Relaxed structures: Tl5Br4I

Films of Tl5Br4I were cut with (100) or (110) faces. Each has the bulk's composition, and bare surfaces. Indices refer to the conventional cell of the ordered crystal (C2/m). On the cubic axes of the simpler crystal in which Br and I aren't told apart, (100) is of the type {211} and (110) is of the type {321}. The in-plane lattice was held at the bulk's, and all atoms relaxed.

Tl5Br4I (C2/m), relaxed in HSE06 (VASP):
{"group": "C2/m", "cell": {"a": 16.001, "b": 4.826, "c": 11.827, "beta": 119.48}, "sites": [["Br", "4i", 0.0949, 0.5, 0.8956], ["Br", "4i", 0.2032, 0, 0.2945], ["I", "2c", 0, 0, 0.5], ["Tl", "2a", 0, 0, 0], ["Tl", "4i", 0.1067, 0.5, 0.3941], ["Tl", "4i", 0.203, 0, 0.8093]]}

The (100) surface of Tl5Br4I (C2/m), 13.5 Å film, relaxed in HSE06 (VASP):
20
Lattice="11.8246 0 0 0 4.8255 0 0 0 25.2666" pbc="T T F"
Tl 0.308 2.413 6.531
Br 5.758 2.413 6.639
Tl 7.454 0 7.612
Br 1.808 0 7.743
I 10.009 2.413 9.022
Tl 3.952 2.413 9.11
Br 5.859 0 10.484
Tl 0.123 0 10.682
Tl 7.835 2.413 11.912
Br 2.053 2.413 12.13
Br 9.758 0 13.137
Tl 3.976 0 13.355
Tl 11.688 2.413 14.584
Br 5.952 2.413 14.783
I 1.802 0 16.244
Tl 7.859 0 16.156
Br 10.003 2.413 17.523
Tl 4.357 2.413 17.655
Br 6.053 0 18.628
Tl 11.503 0 18.736

The (100) surface of Tl5Br4I (C2/m), 13.5 Å film, relaxed in PBEsol (VASP):
20
Lattice="11.4576 0 0 0 4.6841 0 0 0 25.2666" pbc="T T F"
Tl 0.237 2.342 6.693
Br 5.532 2.342 6.77
Tl 7.232 0 7.741
Br 1.773 0 7.858
Tl 3.772 2.342 9.217
I 9.661 2.342 9.181
Br 5.665 0 10.514
Tl 0.156 0 10.751
Tl 7.548 2.342 11.923
Br 2.008 2.342 12.166
Br 9.436 0 13.101
Tl 3.896 0 13.343
Tl 11.288 2.342 14.516
Br 5.779 2.342 14.753
Tl 7.672 0 16.049
I 1.783 0 16.085
Br 9.671 2.342 17.408
Tl 4.212 2.342 17.526
Br 5.912 0 18.496
Tl 11.208 0 18.574

The (100) surface of Tl5Br4I (C2/m), 13.5 Å film, relaxed in r2SCAN (VASP):
20
Lattice="11.6787 0 0 0 4.7838 0 0 0 25.2666" pbc="T T F"
Tl 0.27 2.392 6.578
Br 5.624 2.392 6.695
Tl 7.361 0 7.624
Br 1.799 0 7.773
I 9.878 2.392 9.105
Tl 3.841 2.392 9.167
Br 5.782 0 10.456
Tl 0.18 0 10.726
Tl 7.685 2.392 11.897
Br 2.053 2.392 12.186
Br 9.612 0 13.081
Tl 3.98 0 13.37
Tl 11.485 2.392 14.541
Br 5.884 2.392 14.811
Tl 7.824 0 16.099
I 1.787 0 16.162
Br 9.866 2.392 17.494
Tl 4.304 2.392 17.642
Br 6.042 0 18.571
Tl 11.395 0 18.689

The (110) surface of Tl5Br4I (C2/m), 8.9 Å film, relaxed in HSE06 (VASP):
20
Lattice="8.3567 0.002 0 -2.7888 10.4297 0 0 0 21.0272" pbc="T T F"
Tl 4.28 6.285 6.476
Br 1.472 1.428 6.84
Br 5.497 3.754 7.528
Tl -0.094 9.121 7.47
I 1.439 5.888 8.086
Tl 7.121 1.017 8.263
Br 5.518 8.114 8.746
Tl 2.834 2.92 9.196
Br 1.448 10.295 10.048
Tl 6.929 5.243 10.054
Br -0.07 2.373 10.98
Tl 2.806 7.427 10.973
Tl -1.456 9.748 11.831
Br 4.217 4.556 12.282
Tl 5.403 1.224 12.764
I -0.061 6.781 12.942
Br 4.238 8.916 13.499
Tl 1.472 3.547 13.557
Br 2.695 0.81 14.187
Tl 5.455 6.385 14.551

The (110) surface of Tl5Br4I (C2/m), 8.9 Å film, relaxed in PBEsol (VASP):
20
Lattice="8.1009 -0.0002 0 -2.7061 10.1083 0 0 0 21.0272" pbc="T T F"
Tl 4.051 6.104 6.566
Br 1.481 1.462 6.965
Tl -0.062 8.842 7.519
Br 5.302 3.639 7.589
I 1.31 5.646 8.2
Tl 6.902 1 8.334
Br 5.324 7.902 8.751
Tl 2.786 2.828 9.352
Br 1.446 9.936 10.043
Tl 6.641 5.124 10.099
Tl 2.792 7.152 10.928
Br -0.114 2.34 10.984
Tl -1.453 9.449 11.675
Br 4.11 4.374 12.276
Tl 5.237 1.168 12.693
I 0.023 6.631 12.827
Br 4.132 8.637 13.438
Tl 1.394 3.434 13.508
Br 2.558 0.706 14.062
Tl 5.382 6.172 14.461

The (110) surface of Tl5Br4I (C2/m), 8.9 Å film, relaxed in r2SCAN (VASP):
20
Lattice="8.2526 -0.0034 0 -2.7608 10.3104 0 0 0 21.0272" pbc="T T F"
Tl 4.126 6.19 6.456
Br 1.538 1.474 6.978
Tl -0.036 9.018 7.454
Br 5.383 3.724 7.564
I 1.35 5.739 8.155
Tl 7.026 1.016 8.28
Br 5.428 8.04 8.651
Tl 2.847 2.884 9.38
Br 1.491 10.124 10.044
Tl 6.749 5.232 10.096
Tl 2.856 7.285 10.932
Br -0.139 2.396 10.983
Tl -1.495 9.637 11.647
Br 4.177 4.477 12.376
Tl 5.34 1.19 12.747
I 0.003 6.781 12.872
Br 4.222 8.793 13.463
Tl 1.389 3.503 13.573
Br 2.575 0.736 14.049
Tl 5.479 6.327 14.571
